Relaxed structures: Ca2Rh3Zn

In Ca2Rh3Zn, every Zn atom was replaced by Li, Mg, Cd or In. Each began in the structure of Ca2Rh3Zn, and the atoms and the lattice relaxed within its symmetry.

Ca2Rh3Zn (R-3m), relaxed in rVV10 (VASP):
{"group": "R-3m", "cell": {"a": 5.51, "c": 12.613}, "sites": [["Ca", "6c", 0, 0, 0.375], ["Rh", "9d", 0, 0.5, 0.5], ["Zn", "3a", 0, 0, 0]]}

Ca2Rh3Zn (R-3m), relaxed in MS-B86bl (VASP):
{"group": "R-3m", "cell": {"a": 5.441, "c": 12.603}, "sites": [["Ca", "6c", 0, 0, 0.3753], ["Rh", "9d", 0, 0.5, 0.5], ["Zn", "3a", 0, 0, 0]]}

Ca2Rh3Zn (R-3m), relaxed in r2SCAN+D3(BJ) (our DFT code):
{"group": "R-3m", "cell": {"a": 5.4, "c": 12.334}, "sites": [["Ca", "6c", 0, 0, 0.3748], ["Rh", "9d", 0, 0.5, 0.5], ["Zn", "3a", 0, 0, 0]]}

Ca2Rh3Li (R-3m), spin-polarized, relaxed in PBEsol (our DFT code):
{"group": "R-3m", "cell": {"a": 5.288, "c": 12.884}, "sites": [["Ca", "6c", 0, 0, 0.3789], ["Li", "3a", 0, 0, 0], ["Rh", "9d", 0, 0.5, 0.5]]}

Ca2Rh3Li (R-3m), spin-polarized, relaxed in rVV10 (VASP):
{"group": "R-3m", "cell": {"a": 5.423, "c": 12.946}, "sites": [["Ca", "6c", 0, 0, 0.3779], ["Li", "3a", 0, 0, 0], ["Rh", "9d", 0, 0.5, 0.5]]}

Ca2Rh3Li (R-3m), spin-polarized, relaxed in r2SCAN+D3(BJ) (our DFT code):
{"group": "R-3m", "cell": {"a": 5.297, "c": 12.886}, "sites": [["Ca", "6c", 0, 0, 0.3794], ["Li", "3a", 0, 0, 0], ["Rh", "9d", 0, 0.5, 0.5]]}

Ca2Rh3Li (R-3m), spin-polarized, relaxed in HSE06 (our DFT code):
{"group": "R-3m", "cell": {"a": 5.324, "c": 13.214}, "sites": [["Ca", "6c", 0, 0, 0.3818], ["Li", "3a", 0, 0, 0], ["Rh", "9d", 0, 0.5, 0.5]]}

Ca2Rh3Mg (R-3m), relaxed in PBEsol (our DFT code):
{"group": "R-3m", "cell": {"a": 5.46, "c": 12.66}, "sites": [["Ca", "6c", 0, 0, 0.3775], ["Mg", "3a", 0, 0, 0], ["Rh", "9d", 0, 0.5, 0.5]]}

Ca2Rh3Mg (R-3m), relaxed in rVV10 (VASP):
{"group": "R-3m", "cell": {"a": 5.6, "c": 12.719}, "sites": [["Ca", "6c", 0, 0, 0.376], ["Mg", "3a", 0, 0, 0], ["Rh", "9d", 0, 0.5, 0.5]]}

Ca2Rh3Mg (R-3m), relaxed in r2SCAN+D3(BJ) (our DFT code):
{"group": "R-3m", "cell": {"a": 5.488, "c": 12.517}, "sites": [["Ca", "6c", 0, 0, 0.3764], ["Mg", "3a", 0, 0, 0], ["Rh", "9d", 0, 0.5, 0.5]]}

Ca2Rh3Mg (R-3m), relaxed in HSE06 (our DFT code):
{"group": "R-3m", "cell": {"a": 5.543, "c": 12.509}, "sites": [["Ca", "6c", 0, 0, 0.3751], ["Mg", "3a", 0, 0, 0], ["Rh", "9d", 0, 0.5, 0.5]]}

Ca2Rh3Cd (R-3m), relaxed in PBEsol (our DFT code):
{"group": "R-3m", "cell": {"a": 5.415, "c": 13.119}, "sites": [["Ca", "6c", 0, 0, 0.3788], ["Cd", "3a", 0, 0, 0], ["Rh", "9d", 0, 0.5, 0.5]]}

Ca2Rh3Cd (R-3m), relaxed in rVV10 (VASP):
{"group": "R-3m", "cell": {"a": 5.539, "c": 13.403}, "sites": [["Ca", "6c", 0, 0, 0.3789], ["Cd", "3a", 0, 0, 0], ["Rh", "9d", 0, 0.5, 0.5]]}

Ca2Rh3Cd (R-3m), relaxed in r2SCAN+D3(BJ) (our DFT code):
{"group": "R-3m", "cell": {"a": 5.434, "c": 13.073}, "sites": [["Ca", "6c", 0, 0, 0.3784], ["Cd", "3a", 0, 0, 0], ["Rh", "9d", 0, 0.5, 0.5]]}

Ca2Rh3Cd (R-3m), relaxed in HSE06 (our DFT code):
{"group": "R-3m", "cell": {"a": 5.495, "c": 13.061}, "sites": [["Ca", "6c", 0, 0, 0.3776], ["Cd", "3a", 0, 0, 0], ["Rh", "9d", 0, 0.5, 0.5]]}

Ca2Rh3In (R-3m), relaxed in PBEsol (our DFT code):
{"group": "R-3m", "cell": {"a": 5.51, "c": 12.814}, "sites": [["Ca", "6c", 0, 0, 0.3765], ["In", "3a", 0, 0, 0], ["Rh", "9d", 0, 0.5, 0.5]]}

Ca2Rh3In (R-3m), relaxed in rVV10 (VASP):
{"group": "R-3m", "cell": {"a": 5.639, "c": 13.041}, "sites": [["Ca", "6c", 0, 0, 0.3761], ["In", "3a", 0, 0, 0], ["Rh", "9d", 0, 0.5, 0.5]]}

Ca2Rh3In (R-3m), relaxed in MS-B86bl (VASP):
{"group": "R-3m", "cell": {"a": 5.577, "c": 12.972}, "sites": [["Ca", "6c", 0, 0, 0.3763], ["In", "3a", 0, 0, 0], ["Rh", "9d", 0, 0.5, 0.5]]}

Ca2Rh3In (R-3m), relaxed in r2SCAN+D3(BJ) (our DFT code):
{"group": "R-3m", "cell": {"a": 5.531, "c": 12.766}, "sites": [["Ca", "6c", 0, 0, 0.376], ["In", "3a", 0, 0, 0], ["Rh", "9d", 0, 0.5, 0.5]]}

Ca2Rh3In (R-3m), relaxed in HSE06 (our DFT code):
{"group": "R-3m", "cell": {"a": 5.6, "c": 12.694}, "sites": [["Ca", "6c", 0, 0, 0.3746], ["In", "3a", 0, 0, 0], ["Rh", "9d", 0, 0.5, 0.5]]}

Ca2Rh3Cd (R-3m), held on the lattice of Ca2Rh3Zn, relaxed in r2SCAN (our DFT code):
{"group": "R-3m", "cell": {"a": 5.432, "c": 12.419}, "sites": [["Ca", "6c", 0, 0, 0.3758], ["Cd", "3a", 0, 0, 0], ["Rh", "9d", 0, 0.5, 0.5]]}

Ca2Rh3Cd (R-3m), held on the lattice of Ca2Rh3Zn, relaxed in PBEsol (our DFT code):
{"group": "R-3m", "cell": {"a": 5.381, "c": 12.401}, "sites": [["Ca", "6c", 0, 0, 0.3763], ["Cd", "3a", 0, 0, 0], ["Rh", "9d", 0, 0.5, 0.5]]}

Ca2Rh3Cd (R-3m), held on the lattice of Ca2Rh3Zn, relaxed in rVV10 (VASP):
{"group": "R-3m", "cell": {"a": 5.51, "c": 12.615}, "sites": [["Ca", "6c", 0, 0, 0.376], ["Cd", "3a", 0, 0, 0], ["Rh", "9d", 0, 0.5, 0.5]]}

Ca2Rh3Cd (R-3m), held on the lattice of Ca2Rh3Zn, relaxed in r2SCAN+D3(BJ) (our DFT code):
{"group": "R-3m", "cell": {"a": 5.4, "c": 12.335}, "sites": [["Ca", "6c", 0, 0, 0.3759], ["Cd", "3a", 0, 0, 0], ["Rh", "9d", 0, 0.5, 0.5]]}

Ca2Rh3Cd (R-3m), held on the lattice of Ca2Rh3Zn, relaxed in HSE06 (our DFT code):
{"group": "R-3m", "cell": {"a": 5.461, "c": 12.353}, "sites": [["Ca", "6c", 0, 0, 0.375], ["Cd", "3a", 0, 0, 0], ["Rh", "9d", 0, 0.5, 0.5]]}
